Relaxed structures: SnGeBi4S8

Sheets with different numbers of (100) layers were taken from layered SnGeBi4S8, stacked as in the bulk. Indices refer to the conventional cell of the ordered crystal (C2/m). On the hexagonal axes of the simpler crystal in which Ge and Sn aren't told apart, (100) is of the type {0001}. Each sheet stands free in vacuum, and its atoms and in-plane lattice relaxed.

A sheet of SnGeBi4S8 (C2/m), 1 layer, relaxed in rVV10:
14
Lattice="7.0438 0 0 0 4.0572 0 0 0 22.9954" pbc="T T F"
S 0.039 0 6.476
S 3.498 2.029 6.502
Bi 2.338 0 7.941
Bi 5.894 2.029 7.945
S 4.777 0 9.847
S 1.099 2.029 9.896
Ge 0 0 11.498
Sn 3.522 2.029 11.498
S 2.267 0 13.149
S 5.945 2.029 13.099
Bi 4.706 0 15.055
Bi 1.15 2.029 15.051
S 7.004 0 16.519
S 3.546 2.029 16.494

A sheet of SnGeBi4S8 (C2/m), 2 layers, relaxed in rVV10:
28
Lattice="7.0609 0 0 0 4.0654 0 0 0 35.5829" pbc="T T F"
S 0.055 0 6.497
S 3.505 2.033 6.525
Bi 2.344 0 7.954
Bi 5.914 2.033 7.963
S 4.816 0 9.861
S 1.091 2.033 9.906
Ge 7.034 0 11.47
Sn 3.527 2.033 11.523
S 5.946 2.033 13.1
S 2.299 0 13.152
Bi 4.715 0 15.044
Bi 1.157 2.033 15.042
S 7.035 0 16.504
S 3.548 2.033 16.488
S 2.315 0 19.095
S 5.888 2.033 19.079
Bi 4.706 0 20.541
Bi 1.148 2.033 20.539
S 3.564 2.033 22.431
S 6.978 0 22.483
Sn 2.335 0 24.06
Ge 5.889 2.033 24.112
S 4.772 0 25.677
S 1.047 2.033 25.722
Bi 7.01 0 27.62
Bi 3.519 2.033 27.629
S 2.358 0 29.058
S 5.808 2.033 29.086
